Computed properties of PbCd3S4 (Pm)

The starting structure is that of CdS (P6_3mc), with 1/4 of the Cd replaced by Pb in one ordered arrangement.

VASP relaxed the cell in HSE06, with PBE PAW potentials (S, Cd, Pb_d), a 450 eV cutoff, Gaussian smearing of 0.02 eV, 25% exact exchange screened at 0.2 1/Å, and energies, forces and stresses corrected to twice the k-points along each axis by r2SCAN's change. A copy was also relaxed with r2SCAN (VASP).

Computing times, on virtual CPUs of a shared Intel Xeon server
Method | k-points | One run
HSE06 (VASP) | 2×4×2 | 8.4 min on 2 CPUs
r2SCAN (VASP) | 4×7×4 | 3.2 min on 2 CPUs
LAK (VASP) | 4×7×4 | 4.8 min on 2 CPUs
TM (VASP) | 4×7×4 | 2.3 min on 2 CPUs
LC-ωPBE (VASP) | 2×4×2 | 1.9 min on 8 CPUs
One run is the wall time to compute the 8-atom cell from scratch, at fixed geometry with those k-points, plus any analysis of its bands, orbitals and charges, which differs between methods. Semilocal runs correct the energies, forces and stresses of HSE06 (VASP) for a coarse k-mesh, and a single run's time leaves them out.

Spin-orbit coupling is left out of the properties listed below, though the crystal holds Pb. The formation energy's elemental references include the S8 molecule. The HSE06 k-mesh is coarse, which can put its gap about 0.05 eV off.

Band gap (eV): HSE06 gives 1.68, r2SCAN gives 1.36
Formation energy (eV/atom): HSE06 gives −0.619, r2SCAN gives −0.685
Volume per atom (Å³): HSE06 gives 27.63, r2SCAN gives 27.22

In HSE06 the gap is indirect; the valence edge is mainly S p; the conduction edge is mainly Cd s and S s. LC-ωPBE typically makes a semiconductor's gap 4.5 eV too wide. The hybrid LC-ωPBE in the program VASP disagrees on the band gap, giving 6.28 eV. LDA in the program Quantum ESPRESSO disagrees on the band gap, giving 0.67 eV. Local-orbital PBEsol+D3 in the program SIESTA has no result, as its relaxation didn't settle in 14 steps.

At 0 K, PBEsol in the program VASP finds almost no stiffness against one strain.

data_PbCd3S4
_symmetry_space_group_name_H-M 'Pm'
_symmetry_Int_Tables_number 6
_cell_length_a 7.088
_cell_length_b 4.203
_cell_length_c 7.437
_cell_angle_alpha 90
_cell_angle_beta 93.84
_cell_angle_gamma 90
loop_
_atom_site_label
_atom_site_fract_x
_atom_site_fract_y
_atom_site_fract_z
S1 0.1404 0.5 0.1795
S2 0.6496 0 0.301
S3 0.0805 0 0.6798
S4 0.6302 0.5 0.8487
Cd1 0.5032 0.5 0.1612
Cd2 0.0081 0 0.3329
Cd3 0.9934 0.5 0.8509
Pb1 0.4865 0 0.646